Orthorhombic ErB2C from first principles

This crystal was built from UB2C (Pmma) by replacing U by Er.

Method
Structure relaxed by PBEsol in our DFT code. Also run on that structure: the hybrid HSE06 (our DFT code) and PBEsol+U (our DFT code; an effective U of 6 eV on Er f (orthogonalised atomic orbitals)).

Computing times, on virtual CPUs of a shared Intel Xeon server
Method | k-points | One run
PBEsol (our DFT code) | 6×11×9 | 97 s on 6 CPUs
PBEsol+U (our DFT code) | 6×11×9 | 2.1 min on 6 CPUs
HSE06 (our DFT code) | 5×9×7 | 6.6 min on 16 CPUs
HISS (our DFT code) | 5×9×7 | 9.9 min on 16 CPUs
One run is the wall time to compute the 8-atom cell from scratch, at fixed geometry with those k-points, plus any analysis of its bands, orbitals and charges, which differs between methods.

The formation energy's elemental references include diamond-cubic C. PBEsol: Without U the 4f levels lie too near the Fermi level. HSE06: An open 4f shell can settle in one of several states, which need not be the lowest. PBEsol+U: An open 4f shell can settle in one of several states, which need not be the lowest. HSE06 tends to make a metal's bands too wide and its moments too large, so a GGA is often nearer to measurement. The density of states is a broadened average over interpolated bands, and can be 20% or more from the value at the Fermi level itself. Bulk ErB2C was computed with parallel spins. At its relaxed geometry under PBEsol, the lower of two antiparallel starts ends within 15 meV per magnetic atom, so the true order is left open.

Properties
Formation energy (eV/atom): PBEsol gives −0.473
Spin moment per atom (μB): PBEsol gives 0.62, HSE06 gives 0.74, PBEsol+U gives 0.73
Volume per atom (Å³): PBEsol gives 10.62
Density of states at E_F (states/eV per atom): PBEsol gives 1.20, HSE06 gives 0.20, PBEsol+U gives 0.26

It has no band gap in PBEsol, and the states at the Fermi level are mainly Er f. It has none in HSE06 or HISS either. In VASP, PBEsol gives a density of states at E_F of 1.72 states/eV per atom.

Stability
At 0 K, the machine-learned potential PET-OMat-S finds no imaginary vibration in a supercell of 32 atoms.

Structure
The crystal is orthorhombic (Pmma). Its primitive cell in extended XYZ format, in Å:
8
Lattice="5.9943 0 0 0 3.4582 0 0 0 4.0979" pbc="T T T"
B 3.583 1.729 0.694
B 5.409 1.729 0.694
B 0.585 1.729 3.404
B 2.412 1.729 3.404
C 2.997 1.729 2.049
C 0 1.729 2.049
Er 1.499 0 1.217
Er 4.496 0 2.881